Relaxed structures from a DFT study of a vacancy on Sn's site in SnO2 (P42/mnm)

They can include metastable forms, forms that only their symmetry keeps from distorting, and reference structures, such as a clean host or a free molecule. Many lattices were held, and may come from another functional.

A supercell with the defect (48 O and 23 Sn atoms, charge -4), relaxed in r2SCAN:
71
Lattice="9.5296 0 0 0 9.5296 0 0 0 9.6208" pbc="T T T"
Sn 4.769 0.004 0.009
O 1.498 1.497 0.009
O 6.164 1.508 0.009
O 3.345 3.344 0.009
O 8.029 3.374 0.009
Sn 0.004 4.769 0.009
Sn 4.769 4.768 0.009
O 1.509 6.164 0.01
O 6.193 6.192 0.009
O 3.374 8.029 0.01
O 8.04 8.04 0.009
O 3.85 0.917 1.625
Sn 2.338 2.337 1.575
Sn 7.179 2.359 1.618
O 0.918 3.849 1.625
O 5.704 3.834 1.625
O 3.835 5.703 1.625
O 8.62 5.687 1.625
Sn 2.36 7.178 1.619
Sn 7.2 7.199 1.576
O 5.688 8.619 1.625
O 8.541 0.996 1.763
O 0.997 8.54 1.764
Sn 0.004 0.003 3.133
Sn 4.769 0.004 3.22
O 1.481 1.48 3.238
O 6.141 1.52 3.249
O 3.308 3.307 3.198
O 8.018 3.397 3.25
Sn 0.004 4.768 3.22
Sn 4.769 4.768 3.21
O 6.23 6.229 3.198
O 8.057 8.056 3.238
O 1.521 6.14 3.25
O 3.398 8.017 3.25
O 3.817 0.904 4.82
O 8.617 0.921 4.819
Sn 2.392 2.392 4.82
Sn 7.172 2.365 4.82
O 0.905 3.816 4.82
O 5.688 3.849 4.82
O 3.85 5.688 4.82
O 8.633 5.721 4.82
Sn 7.145 7.145 4.82
Sn 2.366 7.172 4.82
O 0.921 8.616 4.82
O 5.721 8.633 4.82
Sn 4.769 0.004 6.42
O 1.481 1.481 6.401
O 6.141 1.52 6.39
O 3.307 3.307 6.441
O 8.017 3.397 6.389
Sn 0.004 4.769 6.42
Sn 4.769 4.769 6.43
O 1.52 6.14 6.39
O 6.23 6.23 6.442
O 3.397 8.017 6.39
O 8.057 8.057 6.401
Sn 0.004 0.004 6.507
O 8.54 0.997 7.876
O 0.996 8.54 7.877
O 3.85 0.917 8.015
Sn 7.178 2.36 8.021
O 0.918 3.85 8.015
O 5.703 3.834 8.015
O 3.834 5.703 8.015
O 8.62 5.688 8.015
Sn 2.359 7.178 8.022
O 5.688 8.619 8.015
Sn 2.338 2.338 8.064
Sn 7.2 7.2 8.064

A supercell with the defect (128 O and 63 Sn atoms, charge -4), relaxed in r2SCAN:
191
Lattice="-9.5296 -9.5296 0 9.5296 -9.5296 0 0 -9.5296 12.8278" pbc="T T T"
O -1.527 -15.663 0
Sn -0.005 -14.313 0
O -3.302 -12.832 0
O 1.445 -12.823 0
O -6.135 -11.056 0
O -1.45 -10.98 0
O 3.294 -10.974 0
Sn -4.783 -9.534 0
Sn 0 -9.53 0
Sn 4.783 -9.525 0
O -3.294 -8.085 0
O 1.45 -8.079 0
O -8.029 -8.03 -0.001
O 6.135 -8.003 0
O -6.181 -6.181 0
O -1.445 -6.236 0
O 3.302 -6.227 0
Sn -4.765 -4.765 0
Sn 4.765 -4.765 0
Sn 0.005 -4.747 0
O 1.527 -3.396 0
O -3.349 -3.349 0
O -1.5 -1.5 0.001
Sn -2.364 -16.695 1.602
Sn 2.342 -16.717 1.561
O -3.844 -15.215 1.612
O 0.928 -15.175 1.621
O -5.685 -13.373 1.611
O 3.828 -13.357 1.616
O -0.911 -13.33 1.604
Sn -7.166 -11.894 1.602
Sn -2.381 -11.91 1.607
Sn 2.381 -11.911 1.605
Sn 7.187 -11.872 1.562
O 0.921 -10.451 1.614
O 5.646 -10.458 1.621
O -3.801 -10.441 1.603
O -5.646 -8.601 1.621
O -0.921 -8.608 1.614
O 3.801 -8.618 1.604
Sn -2.381 -7.148 1.606
Sn 2.381 -7.149 1.607
O -3.828 -5.702 1.616
O 0.911 -5.729 1.604
O -0.929 -3.884 1.621
O -1.004 -18.055 1.723
O -8.528 -10.535 1.723
Sn -0.001 -19.059 3.055
O 1.474 -17.585 3.218
O -3.407 -17.535 3.238
O -1.524 -15.651 3.238
O 3.31 -15.749 3.182
Sn -4.765 -14.294 3.212
Sn -0.012 -14.285 3.208
Sn 4.764 -14.295 3.194
O -8.006 -12.937 3.238
O -3.3 -12.83 3.223
O 1.444 -12.817 3.219
O 6.219 -12.84 3.183
O -6.123 -11.053 3.238
O -1.453 -10.982 3.22
O 3.288 -10.973 3.219
O 8.054 -11.004 3.218
Sn -4.756 -9.541 3.208
Sn 0 -9.529 3.229
Sn 4.755 -9.518 3.208
O -3.288 -8.086 3.219
O 1.453 -8.077 3.22
O -1.444 -6.242 3.219
O 3.3 -6.229 3.223
Sn 0.011 -4.774 3.208
O 0.925 -19.984 4.787
O -0.926 -18.134 4.787
O 3.855 -18.132 4.812
Sn -2.374 -16.685 4.793
Sn 2.385 -16.674 4.782
O -3.844 -15.215 4.829
O 0.927 -15.205 4.812
O 5.691 -15.222 4.806
O -5.686 -13.373 4.829
O 3.838 -13.368 4.806
O 8.602 -13.384 4.812
O -0.909 -13.339 4.826
Sn -7.156 -11.903 4.793
Sn -2.378 -11.907 4.828
Sn 2.378 -11.908 4.82
Sn 7.144 -11.915 4.782
O 5.675 -10.457 4.812
O -3.81 -10.439 4.826
O 0.921 -10.45 4.838
O -0.92 -8.609 4.838
O 3.81 -8.62 4.826
Sn -2.378 -7.151 4.82
Sn 2.378 -7.152 4.828
O 0.909 -5.719 4.826
O -1.461 -20.52 6.395
Sn 0 -19.059 6.355
O -3.315 -17.595 6.409
O 1.461 -17.598 6.395
O 6.215 -17.595 6.419
O -6.223 -15.753 6.43
O 3.306 -15.753 6.398
O -1.464 -15.745 6.409
O 8.066 -15.745 6.419
Sn -4.765 -14.294 6.421
Sn 0 -14.294 6.414
Sn 4.765 -14.295 6.407
O -8.066 -12.844 6.409
O -3.306 -12.836 6.43
O 1.464 -12.844 6.419
O 6.223 -12.836 6.398
O -6.215 -10.993 6.409
O -1.461 -10.99 6.433
O 3.315 -10.993 6.419
Sn -4.765 -9.53 6.414
Sn 4.765 -9.53 6.414
O 1.461 -8.069 6.433
Sn 0 -4.765 6.414
Sn 0 -9.529 6.472
O -0.909 -22.869 8.002
Sn -2.378 -21.437 8
Sn 2.378 -21.437 8.008
O -3.81 -19.968 8.002
O 0.92 -19.979 7.989
O -5.675 -18.132 8.016
O -0.921 -18.139 7.989
O 3.81 -18.15 8.002
Sn -7.144 -16.673 8.046
Sn -2.378 -16.681 8.008
Sn 2.378 -16.681 8
Sn 7.156 -16.686 8.035
O -8.602 -15.204 8.016
O -3.838 -15.221 8.022
O 0.909 -15.249 8.002
O 5.686 -15.216 7.999
O -5.691 -13.367 8.022
O -0.927 -13.384 8.016
O 3.844 -13.374 7.998
Sn -2.385 -11.915 8.046
Sn 2.374 -11.903 8.035
O -3.854 -10.457 8.016
O 0.926 -10.455 8.041
O -0.925 -8.604 8.041
Sn -0.011 -23.814 9.62
O -3.3 -22.36 9.605
O 1.444 -22.347 9.609
O -1.453 -20.512 9.608
O 3.288 -20.503 9.609
Sn -4.755 -19.071 9.62
Sn 0 -19.059 9.598
Sn 4.756 -19.047 9.62
O -8.054 -17.585 9.609
O -3.288 -17.615 9.609
O 1.453 -17.606 9.608
O 6.123 -17.536 9.59
O -1.444 -15.771 9.609
O 3.3 -15.759 9.605
O -6.219 -15.749 9.645
O 8.006 -15.651 9.59
Sn -4.764 -14.294 9.634
Sn 0.012 -14.304 9.62
Sn 4.765 -14.295 9.615
O 1.524 -12.937 9.59
O -3.31 -12.84 9.645
O 3.407 -11.054 9.59
O -1.474 -11.004 9.61
Sn 0.001 -9.529 9.773
O 8.528 -18.054 11.105
O 1.004 -10.534 11.105
O 0.929 -24.705 11.207
O -0.911 -22.86 11.224
O 3.828 -22.887 11.212
Sn -2.381 -21.44 11.221
Sn 2.381 -21.44 11.222
O -3.801 -19.97 11.224
O 0.921 -19.981 11.214
O 5.646 -19.988 11.207
O -5.646 -18.131 11.207
O -0.921 -18.138 11.214
O 3.801 -18.148 11.224
Sn -2.381 -16.678 11.222
Sn 2.381 -16.678 11.221
Sn 7.166 -16.695 11.226
O 0.911 -15.258 11.224
O -3.828 -15.232 11.212
O 5.686 -15.216 11.216
O -0.928 -13.413 11.207
O 3.844 -13.373 11.216
Sn 2.364 -11.894 11.226
Sn -7.187 -16.717 11.266
Sn -2.342 -11.872 11.267

A supercell with the defect (48 O and 23 Sn atoms, charge -4), relaxed in HSE06:
71
Lattice="9.5124 0 0 0 9.5124 0 0 0 9.5805" pbc="T T T"
Sn 4.756 0 0
O 1.504 1.504 0
O 6.152 1.5 0
O 3.338 3.338 0
O 8.013 3.36 0
Sn 0 4.756 0
Sn 4.756 4.756 0
O 1.5 6.152 0
O 6.174 6.174 0
O 3.36 8.013 0
O 8.009 8.009 0
O 3.842 0.913 1.609
Sn 2.334 2.334 1.561
Sn 7.161 2.352 1.603
O 0.913 3.842 1.609
O 5.688 3.824 1.61
O 3.825 5.688 1.61
O 8.6 5.67 1.609
Sn 2.352 7.16 1.603
Sn 7.179 7.178 1.561
O 5.671 8.6 1.609
O 8.515 0.997 1.763
O 0.998 8.515 1.764
Sn 0 0 3.11
Sn 4.756 0 3.197
O 1.477 1.477 3.214
O 6.126 1.513 3.228
O 3.298 3.297 3.177
O 8 3.386 3.228
Sn 0 4.756 3.197
Sn 4.756 4.756 3.188
O 1.513 6.126 3.228
O 6.215 6.215 3.177
O 3.386 8 3.228
O 8.035 8.035 3.214
O 3.807 0.899 4.79
O 8.598 0.914 4.79
Sn 2.383 2.383 4.79
Sn 7.157 2.355 4.79
O 0.899 3.808 4.79
O 5.673 3.84 4.79
O 3.84 5.672 4.79
O 8.613 5.705 4.79
Sn 7.13 7.13 4.79
Sn 2.355 7.157 4.79
O 0.914 8.598 4.791
O 5.705 8.613 4.79
Sn 4.756 0 6.383
O 1.477 1.477 6.366
O 6.126 1.513 6.352
O 3.297 3.298 6.404
O 8 3.386 6.352
Sn 0 4.756 6.383
Sn 4.756 4.756 6.392
O 1.513 6.126 6.352
O 6.215 6.215 6.404
O 3.386 8 6.352
O 8.035 8.035 6.366
Sn 0 0 6.47
O 8.514 0.998 7.816
O 0.997 8.515 7.818
O 3.842 0.913 7.972
Sn 2.334 2.334 8.019
Sn 7.16 2.352 7.977
O 0.913 3.842 7.972
O 5.688 3.825 7.97
O 3.824 5.688 7.971
O 8.6 5.671 7.972
Sn 2.352 7.161 7.978
Sn 7.178 7.179 8.019
O 5.67 8.6 7.972

A supercell with the defect (48 O and 23 Sn atoms, charge -4), relaxed in PBEsol:
71
Lattice="9.5435 0 0 0 9.5435 0 0 0 9.6478" pbc="T T T"
Sn 4.772 0 0
O 1.492 1.492 0
O 6.169 1.511 -0.001
O 3.344 3.344 0
O 8.033 3.374 -0.001
Sn 0 4.772 0
Sn 4.772 4.772 0
O 1.511 6.169 0.001
O 6.199 6.199 0
O 3.374 8.033 0.001
O 8.051 8.051 0
O 3.853 0.913 1.62
Sn 2.339 2.339 1.569
Sn 7.19 2.354 1.613
O 5.708 3.835 1.62
O 0.913 3.852 1.62
O 3.836 5.708 1.621
O 8.63 5.691 1.62
Sn 2.354 7.189 1.616
Sn 7.205 7.204 1.569
O 5.692 8.63 1.62
O 8.56 0.984 1.737
O 0.985 8.558 1.738
Sn 0 0 3.132
Sn 4.772 0 3.219
O 1.481 1.481 3.236
O 6.148 1.52 3.248
O 3.306 3.306 3.196
O 8.023 3.396 3.248
Sn 0 4.771 3.219
Sn 4.772 4.772 3.208
O 1.521 6.146 3.25
O 6.237 6.237 3.196
O 3.397 8.022 3.25
O 8.063 8.063 3.236
O 3.818 0.899 4.824
O 8.628 0.916 4.823
Sn 2.393 2.393 4.824
Sn 7.179 2.364 4.823
O 0.899 3.818 4.824
O 5.691 3.852 4.824
O 3.852 5.691 4.824
O 8.645 5.726 4.824
Sn 2.364 7.179 4.825
Sn 7.15 7.15 4.824
O 0.915 8.628 4.824
O 5.726 8.645 4.824
Sn 4.771 0 6.428
O 1.481 1.481 6.412
O 6.146 1.521 6.398
O 8.022 3.397 6.398
Sn 0 4.772 6.428
Sn 4.772 4.772 6.439
O 1.52 6.148 6.4
O 3.396 8.023 6.4
O 8.063 8.063 6.412
Sn 0 0 6.516
O 3.306 3.306 6.452
O 6.237 6.237 6.452
O 8.558 0.985 7.91
O 0.984 8.56 7.911
O 3.852 0.913 8.028
Sn 7.189 2.354 8.032
O 5.708 3.836 8.027
O 0.913 3.853 8.028
O 3.835 5.708 8.028
O 8.63 5.692 8.028
Sn 2.354 7.19 8.034
O 5.691 8.63 8.028
Sn 2.339 2.339 8.079
Sn 7.204 7.205 8.079
